Relaxed structures: CaYAgIn

In CaYAgIn, one In atom in 8 was replaced by Si, Ge or Pb. All runs used one cell of 32 atoms, in which the atoms and the lattice relaxed.

CaYAgIn (F-43m), relaxed in r2SCAN+rVV10:
{"group": "F-43m", "cell": {"a": 7.407}, "sites": [["Ag", "4d", 0.25, 0.25, 0.75], ["Ca", "4a", 0, 0, 0], ["In", "4c", 0.25, 0.25, 0.25], ["Y", "4b", 0, 0, 0.5]]}

Si substituting for In in CaYAgIn (F-43m), 1 in 8, relaxed in r2SCAN:
{"group": "F-43m", "cell": {"a": 14.819}, "sites": [["Ag", "4c", 0.25, 0.25, 0.25], ["Ag", "4d", 0.25, 0.25, 0.75], ["Ag", "24f", 0, 0, 0.2598], ["Ca", "16e", 0.1224, 0.1224, 0.1224], ["Ca", "16e", 0.1267, 0.1267, 0.6267], ["In", "4b", 0, 0, 0.5], ["In", "24g", 0.0014, 0.25, 0.75], ["Si", "4a", 0, 0, 0], ["Y", "16e", 0.1188, 0.1188, 0.8812], ["Y", "16e", 0.1264, 0.1264, 0.3736]]}

Si substituting for In in CaYAgIn (F-43m), 1 in 8, relaxed in PBEsol:
{"group": "F-43m", "cell": {"a": 14.641}, "sites": [["Ag", "4c", 0.25, 0.25, 0.25], ["Ag", "4d", 0.25, 0.25, 0.75], ["Ag", "24f", 0, 0, 0.2585], ["Ca", "16e", 0.1224, 0.1224, 0.1224], ["Ca", "16e", 0.1266, 0.1266, 0.6266], ["In", "4b", 0, 0, 0.5], ["In", "24g", 0.0014, 0.25, 0.75], ["Si", "4a", 0, 0, 0], ["Y", "16e", 0.1188, 0.1188, 0.8812], ["Y", "16e", 0.1263, 0.1263, 0.3737]]}

Si substituting for In in CaYAgIn (F-43m), 1 in 8, relaxed in r2SCAN+rVV10:
{"group": "F-43m", "cell": {"a": 14.741}, "sites": [["Ag", "4c", 0.25, 0.25, 0.25], ["Ag", "4d", 0.25, 0.25, 0.75], ["Ag", "24f", 0, 0, 0.2599], ["Ca", "16e", 0.1224, 0.1224, 0.1224], ["Ca", "16e", 0.1267, 0.1267, 0.6267], ["In", "4b", 0, 0, 0.5], ["In", "24g", 0.0014, 0.25, 0.75], ["Si", "4a", 0, 0, 0], ["Y", "16e", 0.1189, 0.1189, 0.8811], ["Y", "16e", 0.1265, 0.1265, 0.3735]]}

Ge substituting for In in CaYAgIn (F-43m), 1 in 8, relaxed in r2SCAN:
{"group": "F-43m", "cell": {"a": 14.827}, "sites": [["Ag", "4c", 0.25, 0.25, 0.25], ["Ag", "4d", 0.25, 0.25, 0.75], ["Ag", "24f", 0, 0, 0.2599], ["Ca", "16e", 0.1226, 0.1226, 0.1226], ["Ca", "16e", 0.1267, 0.1267, 0.6267], ["Ge", "4a", 0, 0, 0], ["In", "4b", 0, 0, 0.5], ["In", "24g", 0.0013, 0.25, 0.75], ["Y", "16e", 0.1194, 0.1194, 0.8806], ["Y", "16e", 0.1264, 0.1264, 0.3736]]}

Ge substituting for In in CaYAgIn (F-43m), 1 in 8, relaxed in PBEsol:
{"group": "F-43m", "cell": {"a": 14.651}, "sites": [["Ag", "4c", 0.25, 0.25, 0.25], ["Ag", "4d", 0.25, 0.25, 0.75], ["Ag", "24f", 0, 0, 0.2585], ["Ca", "16e", 0.1227, 0.1227, 0.1227], ["Ca", "16e", 0.1264, 0.1264, 0.6264], ["Ge", "4a", 0, 0, 0], ["In", "4b", 0, 0, 0.5], ["In", "24g", 0.0013, 0.25, 0.75], ["Y", "16e", 0.1196, 0.1196, 0.8804], ["Y", "16e", 0.1262, 0.1262, 0.3738]]}

Ge substituting for In in CaYAgIn (F-43m), 1 in 8, relaxed in r2SCAN+rVV10:
{"group": "F-43m", "cell": {"a": 14.748}, "sites": [["Ag", "4c", 0.25, 0.25, 0.25], ["Ag", "4d", 0.25, 0.25, 0.75], ["Ag", "24f", 0, 0, 0.26], ["Ca", "16e", 0.1226, 0.1226, 0.1226], ["Ca", "16e", 0.1267, 0.1267, 0.6267], ["Ge", "4a", 0, 0, 0], ["In", "4b", 0, 0, 0.5], ["In", "24g", 0.0014, 0.25, 0.75], ["Y", "16e", 0.1195, 0.1195, 0.8805], ["Y", "16e", 0.1265, 0.1265, 0.3735]]}

Pb substituting for In in CaYAgIn (F-43m), 1 in 8, relaxed in r2SCAN:
{"group": "F-43m", "cell": {"a": 14.906}, "sites": [["Ag", "4c", 0.25, 0.25, 0.25], ["Ag", "4d", 0.25, 0.25, 0.75], ["Ag", "24f", 0, 0, 0.2559], ["Ca", "16e", 0.1253, 0.1253, 0.6253], ["Ca", "16e", 0.1253, 0.1253, 0.1253], ["In", "4b", 0, 0, 0.5], ["In", "24g", 0.0004, 0.25, 0.75], ["Pb", "4a", 0, 0, 0], ["Y", "16e", 0.1254, 0.1254, 0.8746], ["Y", "16e", 0.1254, 0.1254, 0.3746]]}

Pb substituting for In in CaYAgIn (F-43m), 1 in 8, relaxed in PBEsol:
{"group": "F-43m", "cell": {"a": 14.728}, "sites": [["Ag", "4c", 0.25, 0.25, 0.25], ["Ag", "4d", 0.25, 0.25, 0.75], ["Ag", "24f", 0, 0, 0.2542], ["Ca", "16e", 0.1251, 0.1251, 0.6251], ["Ca", "16e", 0.1255, 0.1255, 0.1255], ["In", "4b", 0, 0, 0.5], ["In", "24g", 0.0004, 0.25, 0.75], ["Pb", "4a", 0, 0, 0], ["Y", "16e", 0.1253, 0.1253, 0.3747], ["Y", "16e", 0.1256, 0.1256, 0.8744]]}

Pb substituting for In in CaYAgIn (F-43m), 1 in 8, relaxed in r2SCAN+rVV10:
{"group": "F-43m", "cell": {"a": 14.826}, "sites": [["Ag", "4c", 0.25, 0.25, 0.25], ["Ag", "4d", 0.25, 0.25, 0.75], ["Ag", "24f", 0, 0, 0.2557], ["Ca", "16e", 0.1253, 0.1253, 0.6253], ["Ca", "16e", 0.1253, 0.1253, 0.1253], ["In", "4b", 0, 0, 0.5], ["In", "24g", 0.0004, 0.25, 0.75], ["Pb", "4a", 0, 0, 0], ["Y", "16e", 0.1254, 0.1254, 0.8746], ["Y", "16e", 0.1254, 0.1254, 0.3746]]}
